Ca2AgPb (Amm2)

This crystal was modelled from Ca2AgSn (Amm2; itself made from CaSn by substitution) by replacing Sn by Pb.

PBEsol: plane-wave DFT (VASP), gave the structure
PET-MAD-S 1.6: machine-learned potential, relaxed for itself
r2SCAN: meta-GGA DFT (VASP), at the PBEsol geometry

Computing times, on virtual CPUs of a shared server
Method | k-points | One run
PBEsol (VASP) | 8×11×11 | 4.9 min on 1 CPU
r2SCAN (VASP) | 8×11×11 | 3.2 min on 6 CPUs
PET-MAD-S 1.6 | n/a | under 1 s on 1 CPU
One run is the wall time to compute the 4-atom cell from scratch, at fixed geometry with those k-points, plus any analysis of its bands, orbitals and charges, which differs between methods.

The density of states is a broadened average over interpolated bands, and can be 20% or more from the value at the Fermi level itself. The Fermi velocity is from interpolated bands, which at times puts it 10 to 20% too low.

The crystal is orthorhombic (Amm2). Its primitive cell in JSON:
{"lattice_angstrom": [[0.0, 0.0, 4.952], [-5.9425, 1.8657, 0.0], [-5.9425, -1.8657, 0.0]], "species": ["Ca", "Ca", "Ag", "Pb"], "fractional": [[0.0, 0.8505, 0.8505], [0.5, 0.1487, 0.1487], [0.0, 0.5773, 0.5773], [0.5, 0.4235, 0.4235]]}

Property | Method and value
Formation energy (eV/atom) | PBEsol gives −0.414, PET-MAD-S 1.6 gives −0.493
Volume per atom (Å³) | PBEsol gives 27.45, PET-MAD-S 1.6 gives 28.92
Bulk modulus (GPa) | PET-MAD-S 1.6 gives 34
Density of states at E_F (states/eV per atom) | PBEsol gives 0.47, r2SCAN gives 0.38
Highest phonon at Γ (cm⁻¹) | PET-MAD-S 1.6 gives 179
Mean Fermi velocity (10⁵ m/s) | PBEsol gives 4.4, r2SCAN gives 4.9

It has no band gap in PBEsol.

At 0 K, local-orbital PBE in the program CP2K finds no imaginary vibration at the zone centre.